Relaxed structures: CdSn2Zn3O6

In CdSn2Zn3O6, every Cd atom was replaced by Mg, Cu, Ge or Hg. Each began in the structure of CdSn2Zn3O6, and the atoms and the lattice relaxed within its symmetry.

CdSn2Zn3O6 (P4mm), unstable to distortion according to a learned potential, relaxed in rev-vdW-DF2 (VASP):
{"group": "P4mm", "cell": {"a": 3.961, "c": 11.802}, "sites": [["Cd", "1b", 0.5, 0.5, 0.939], ["O", "2c", 0, 0.5, 0.0183], ["O", "2c", 0, 0.5, 0.3663], ["O", "2c", 0, 0.5, 0.633], ["Sn", "1a", 0, 0, 0.7253], ["Sn", "1b", 0.5, 0.5, 0.2674], ["Zn", "1a", 0, 0, 0.0448], ["Zn", "1a", 0, 0, 0.4046], ["Zn", "1b", 0.5, 0.5, 0.5837]]}

MgSn2Zn3O6 (P4mm), unstable to distortion according to a learned potential, relaxed in rev-vdW-DF2 (VASP):
{"group": "P4mm", "cell": {"a": 3.931, "c": 12.115}, "sites": [["Mg", "1b", 0.5, 0.5, 0.0192], ["O", "2c", 0, 0.5, 0.3697], ["O", "2c", 0, 0.5, 0.6338], ["O", "2c", 0, 0.5, 0.9993], ["Sn", "1a", 0, 0, 0.726], ["Sn", "1b", 0.5, 0.5, 0.2769], ["Zn", "1a", 0, 0, 0.413], ["Zn", "1a", 0, 0, 0.9696], ["Zn", "1b", 0.5, 0.5, 0.5897]]}

CuSn2Zn3O6 (P4mm), spin-polarized, unstable to distortion according to a learned potential, relaxed in rev-vdW-DF2 (VASP):
{"group": "P4mm", "cell": {"a": 3.89, "c": 11.944}, "sites": [["Cu", "1b", 0.5, 0.5, 0.0326], ["O", "2c", 0, 0.5, 0.0046], ["O", "2c", 0, 0.5, 0.3688], ["O", "2c", 0, 0.5, 0.6341], ["Sn", "1a", 0, 0, 0.7264], ["Sn", "1b", 0.5, 0.5, 0.2711], ["Zn", "1a", 0, 0, 0.412], ["Zn", "1a", 0, 0, 0.9603], ["Zn", "1b", 0.5, 0.5, 0.5828]]}

GeSn2Zn3O6 (P4mm), unstable to distortion according to a learned potential, relaxed in rev-vdW-DF2 (VASP):
{"group": "P4mm", "cell": {"a": 3.857, "c": 12.276}, "sites": [["Ge", "1b", 0.5, 0.5, 0.9264], ["O", "2c", 0, 0.5, 0.0018], ["O", "2c", 0, 0.5, 0.3742], ["O", "2c", 0, 0.5, 0.6308], ["Sn", "1a", 0, 0, 0.7265], ["Sn", "1b", 0.5, 0.5, 0.2806], ["Zn", "1a", 0, 0, 0.0428], ["Zn", "1a", 0, 0, 0.4239], ["Zn", "1b", 0.5, 0.5, 0.5861]]}

HgSn2Zn3O6 (P4mm), unstable to distortion according to a learned potential, relaxed in rev-vdW-DF2 (VASP):
{"group": "P4mm", "cell": {"a": 3.943, "c": 11.67}, "sites": [["Hg", "1b", 0.5, 0.5, 0.9213], ["O", "2c", 0, 0.5, 0.0225], ["O", "2c", 0, 0.5, 0.3662], ["O", "2c", 0, 0.5, 0.6345], ["Sn", "1a", 0, 0, 0.7289], ["Sn", "1b", 0.5, 0.5, 0.2654], ["Zn", "1a", 0, 0, 0.0476], ["Zn", "1a", 0, 0, 0.4063], ["Zn", "1b", 0.5, 0.5, 0.5841]]}

GeSn2Zn3O6 (P4mm), held on the lattice of CdSn2Zn3O6, relaxed in r2SCAN+rVV10 (VASP):
{"group": "P4mm", "cell": {"a": 3.924, "c": 11.613}, "sites": [["Ge", "1b", 0.5, 0.5, 0.9297], ["O", "2c", 0, 0.5, 0.0041], ["O", "2c", 0, 0.5, 0.3709], ["O", "2c", 0, 0.5, 0.6341], ["Sn", "1a", 0, 0, 0.7301], ["Sn", "1b", 0.5, 0.5, 0.276], ["Zn", "1a", 0, 0, 0.0353], ["Zn", "1a", 0, 0, 0.416], ["Zn", "1b", 0.5, 0.5, 0.5946]]}

GeSn2Zn3O6 (P4mm), held on the lattice of CdSn2Zn3O6, relaxed in rev-vdW-DF2 (VASP):
{"group": "P4mm", "cell": {"a": 3.961, "c": 11.804}, "sites": [["Ge", "1b", 0.5, 0.5, 0.9314], ["O", "2c", 0, 0.5, 0.0065], ["O", "2c", 0, 0.5, 0.3684], ["O", "2c", 0, 0.5, 0.635], ["Sn", "1a", 0, 0, 0.7299], ["Sn", "1b", 0.5, 0.5, 0.2739], ["Zn", "1a", 0, 0, 0.0389], ["Zn", "1a", 0, 0, 0.4124], ["Zn", "1b", 0.5, 0.5, 0.5937]]}
